Relaxed structures: Ba2MgSbO6

In Ba2MgSbO6, one Sb atom in 4 was replaced by Si or P. All runs used one cell of 40 atoms, in which the atoms and the lattice relaxed.

Ba2MgSbO6 (Fm-3m), relaxed in r2SCAN+rVV10+SOC (our DFT code):
{"group": "Fm-3m", "cell": {"a": 8.162}, "sites": [["Ba", "8c", 0.25, 0.25, 0.25], ["Mg", "4a", 0, 0, 0], ["O", "24e", 0, 0, 0.2567], ["Sb", "4b", 0, 0, 0.5]]}

Ba2MgSbO6 (Fm-3m), relaxed in SCAN+rVV10 (VASP):
{"group": "Fm-3m", "cell": {"a": 8.155}, "sites": [["Ba", "8c", 0.25, 0.25, 0.25], ["Mg", "4a", 0, 0, 0], ["O", "24e", 0, 0, 0.2564], ["Sb", "4b", 0, 0, 0.5]]}

Si substituting for Sb in Ba2MgSbO6 (Fm-3m), 1 in 4, relaxed in r2SCAN (our DFT code):
{"group": "Pm-3m", "cell": {"a": 8.134}, "sites": [["Ba", "8g", 0.2505, 0.2505, 0.2505], ["Mg", "1a", 0, 0, 0], ["Mg", "3c", 0, 0.5, 0.5], ["O", "6e", 0, 0, 0.2573], ["O", "6f", 0.2803, 0.5, 0.5], ["O", "12h", 0, 0.2455, 0.5], ["Sb", "3d", 0, 0, 0.5], ["Si", "1b", 0.5, 0.5, 0.5]]}

Si substituting for Sb in Ba2MgSbO6 (Fm-3m), 1 in 4, relaxed in PBEsol (our DFT code):
{"group": "Pm-3m", "cell": {"a": 8.098}, "sites": [["Ba", "8g", 0.2507, 0.2507, 0.2507], ["Mg", "1a", 0, 0, 0], ["Mg", "3c", 0, 0.5, 0.5], ["O", "6e", 0, 0, 0.2559], ["O", "6f", 0.2789, 0.5, 0.5], ["O", "12h", 0, 0.2467, 0.5], ["Sb", "3d", 0, 0, 0.5], ["Si", "1b", 0.5, 0.5, 0.5]]}

Si substituting for Sb in Ba2MgSbO6 (Fm-3m), 1 in 4, relaxed in r2SCAN+rVV10+SOC (our DFT code):
{"group": "Pm-3m", "cell": {"a": 8.102}, "sites": [["Ba", "8g", 0.2506, 0.2506, 0.2506], ["Mg", "1a", 0, 0, 0], ["Mg", "3c", 0, 0.5, 0.5], ["O", "6e", 0, 0, 0.2567], ["O", "6f", 0.2795, 0.5, 0.5], ["O", "12h", 0, 0.246, 0.5], ["Sb", "3d", 0, 0, 0.5], ["Si", "1b", 0.5, 0.5, 0.5]]}

Si substituting for Sb in Ba2MgSbO6 (Fm-3m), 1 in 4, relaxed in SCAN+rVV10 (VASP):
{"group": "Pm-3m", "cell": {"a": 8.096}, "sites": [["Ba", "8g", 0.2507, 0.2507, 0.2507], ["Mg", "1a", 0, 0, 0], ["Mg", "3c", 0, 0.5, 0.5], ["O", "6e", 0, 0, 0.2564], ["O", "6f", 0.2793, 0.5, 0.5], ["O", "12h", 0, 0.2462, 0.5], ["Sb", "3d", 0, 0, 0.5], ["Si", "1b", 0.5, 0.5, 0.5]]}

Si substituting for Sb in Ba2MgSbO6 (Fm-3m), 1 in 4, relaxed in HSE06 (our DFT code):
{"group": "Pm-3m", "cell": {"a": 8.124}, "sites": [["Ba", "8g", 0.2475, 0.2475, 0.2475], ["Mg", "1a", 0, 0, 0], ["Mg", "3c", 0, 0.5, 0.5], ["O", "6e", 0, 0, 0.2579], ["O", "6f", 0.2829, 0.5, 0.5], ["O", "12h", 0, 0.2453, 0.5], ["Sb", "3d", 0, 0, 0.5], ["Si", "1b", 0.5, 0.5, 0.5]]}

P substituting for Sb in Ba2MgSbO6 (Fm-3m), 1 in 4, relaxed in r2SCAN (our DFT code):
{"group": "Pm-3m", "cell": {"a": 8.124}, "sites": [["Ba", "8g", 0.2495, 0.2495, 0.2495], ["Mg", "1a", 0, 0, 0], ["Mg", "3c", 0, 0.5, 0.5], ["O", "6e", 0, 0, 0.2573], ["O", "6f", 0.2897, 0.5, 0.5], ["O", "12h", 0, 0.2466, 0.5], ["P", "1b", 0.5, 0.5, 0.5], ["Sb", "3d", 0, 0, 0.5]]}

P substituting for Sb in Ba2MgSbO6 (Fm-3m), 1 in 4, relaxed in PBEsol (our DFT code):
{"group": "Pm-3m", "cell": {"a": 8.089}, "sites": [["Ba", "8g", 0.2495, 0.2495, 0.2495], ["Mg", "1a", 0, 0, 0], ["Mg", "3c", 0, 0.5, 0.5], ["O", "6e", 0, 0, 0.256], ["O", "6f", 0.2884, 0.5, 0.5], ["O", "12h", 0, 0.2477, 0.5], ["P", "1b", 0.5, 0.5, 0.5], ["Sb", "3d", 0, 0, 0.5]]}

P substituting for Sb in Ba2MgSbO6 (Fm-3m), 1 in 4, relaxed in r2SCAN+rVV10+SOC (our DFT code):
{"group": "Pm-3m", "cell": {"a": 8.093}, "sites": [["Ba", "8g", 0.2497, 0.2497, 0.2497], ["Mg", "1a", 0, 0, 0], ["Mg", "3c", 0, 0.5, 0.5], ["O", "6e", 0, 0, 0.2568], ["O", "6f", 0.2888, 0.5, 0.5], ["O", "12h", 0, 0.247, 0.5], ["P", "1b", 0.5, 0.5, 0.5], ["Sb", "3d", 0, 0, 0.5]]}

P substituting for Sb in Ba2MgSbO6 (Fm-3m), 1 in 4, relaxed in SCAN+rVV10 (VASP):
{"group": "Pm-3m", "cell": {"a": 8.087}, "sites": [["Ba", "8g", 0.2496, 0.2496, 0.2496], ["Mg", "1a", 0, 0, 0], ["Mg", "3c", 0, 0.5, 0.5], ["O", "6e", 0, 0, 0.2564], ["O", "6f", 0.2891, 0.5, 0.5], ["O", "12h", 0, 0.2472, 0.5], ["P", "1b", 0.5, 0.5, 0.5], ["Sb", "3d", 0, 0, 0.5]]}

P substituting for Sb in Ba2MgSbO6 (Fm-3m), 1 in 4, relaxed in HSE06 (our DFT code):
{"group": "Pm-3m", "cell": {"a": 8.116}, "sites": [["Ba", "8g", 0.2471, 0.2471, 0.2471], ["Mg", "1a", 0, 0, 0], ["Mg", "3c", 0, 0.5, 0.5], ["O", "6e", 0, 0, 0.2579], ["O", "6f", 0.2921, 0.5, 0.5], ["O", "12h", 0, 0.2462, 0.5], ["P", "1b", 0.5, 0.5, 0.5], ["Sb", "3d", 0, 0, 0.5]]}
